Ca3Ga4Pb2 (C2/m)

This crystal was derived from Ca3Ga4Si2 (C2/m) by replacing Si by Pb.

Method
PBEsol: plane-wave DFT (GPAW), gave the structure
PET-OMat-S: machine-learned potential, relaxed for itself

Computing times, on virtual CPUs of a shared Intel Xeon server
Method | k-points | One run
PBEsol (GPAW) | 9×9×4 | 6.3 min on 8 CPUs
mBEEF (VASP) | 9×9×4 | not given
PET-OMat-S | n/a | under 1 s on 1 CPU
One run is the wall time to compute the 9-atom cell from scratch, at fixed geometry with those k-points, plus any analysis of its bands, orbitals and charges, which differs between methods.

The cell's proportions changed by 22% as it relaxed. The density of states is a broadened average over interpolated bands, and can be 20% or more from the value at the Fermi level itself. The k-mesh alone can make changes of about 3% in the density of states, so its trend here is hardly resolved.

Structure
The crystal is monoclinic (C2/m). Its primitive cell in fractional coordinates:
a, b, c = 6.215, 6.215, 8.76 Å; α, β, γ = 108.38°, 108.38°, 43.09°
Pb 0.3837 0.3837 0.7106
Pb 0.6163 0.6163 0.2894
Ca 0 0 0
Ca 0.3198 0.3198 0.3343
Ca 0.6802 0.6802 0.6657
Ga 0.9941 0.9941 0.3464
Ga 0.0059 0.0059 0.6536
Ga 0.2443 0.2443 0.9253
Ga 0.7557 0.7557 0.0747

Stability
At 0 K, PET-OMat-S finds no imaginary vibration in a supercell of 72 atoms.

Properties
Method | Formation energy (eV/atom) | Volume per atom (Å³) | Bulk modulus (GPa) | Density of states at E_F (states/eV per atom)
PBEsol | −0.418 | 24.16 | n/a | 0.32
PET-OMat-S | −0.380 | 25.81 | 38 | n/a

It has no band gap in PBEsol. r2SCAN in the program GPAW has no result, as it relaxes the crystal to another structure.